Relaxed structures: Li2CO3

In Li2CO3, a fraction x of the O atoms was replaced by S. Every composition used one cell of 12 atoms with 6 of these sites, and the atoms and the lattice relaxed.

Li2CO3 (C2/c), relaxed in PBE (SIESTA):
{"group": "C2/c", "cell": {"a": 8.438, "b": 5.047, "c": 6.273, "beta": 114.26}, "sites": [["C", "4e", 0, 0.062, 0.25], ["Li", "8f", 0.1974, 0.4523, 0.8362], ["O", "4e", 0, 0.3189, 0.25], ["O", "8f", 0.1474, 0.0689, 0.8139]]}

Li4C2SO5 (C2), relaxed in PBE (SIESTA):
{"group": "C2", "cell": {"a": 8.988, "b": 5.331, "c": 6.291, "beta": 115.5}, "sites": [["C", "2a", 0, 0.0223, 0], ["C", "2b", 0, 0.934, 0.5], ["Li", "4c", 0.1606, 0.4331, 0.4832], ["Li", "4c", 0.2451, 0.5946, 0.0936], ["O", "2b", 0, 0.6905, 0.5], ["O", "4c", 0.1377, 0.062, 0.5521], ["O", "4c", 0.1388, 0.909, 0.0571], ["S", "2a", 0, 0.3557, 0]]}

Li2CS2O (Cc), relaxed in PBE (SIESTA):
{"group": "Cc", "cell": {"a": 9.598, "b": 6.016, "c": 7.182, "beta": 112.75}, "sites": [["C", "4a", 0.4808, 0.4868, 0.232], ["Li", "4a", 0.2299, 0.4558, 0.9168], ["Li", "4a", 0.2994, 0.0939, 0.6701], ["O", "4a", 0.3515, 0.4204, 0.7051], ["S", "4a", 0.1468, 0.1436, 0.2898], ["S", "4a", 0.4916, 0.2022, 0.1862]]}

Li4C2S5O (P1), relaxed in PBE (SIESTA):
12
Lattice="2.7646 -5.3363 0.002 5.6059 -0.1208 -0.4965 -3.1228 1.3524 7.9748" pbc="T T T"
S 6.86 -3.976 0.808
S 4.29 -1.6 1.089
Li 1.864 -1.394 1.082
C 4.965 -0.036 1.39
Li 5.248 -3.222 2.587
S 0.882 0.186 2.751
S 0.962 -2.847 5.198
Li 0.418 -0.354 5.32
C 5.701 -4.264 5.549
O 4.44 -4.214 5.751
Li 3.167 -2.821 6.327
S -1.705 -0.21 6.534

Li2CS3 (C2/c), relaxed in PBE (SIESTA):
{"group": "C2/c", "cell": {"a": 10.56, "b": 6.245, "c": 7.952, "beta": 109.35}, "sites": [["C", "4e", 0, 0.0373, 0.25], ["Li", "8f", 0.2114, 0.4974, 0.8618], ["S", "4e", 0, 0.3124, 0.25], ["S", "8f", 0.1529, 0.1015, 0.8264]]}
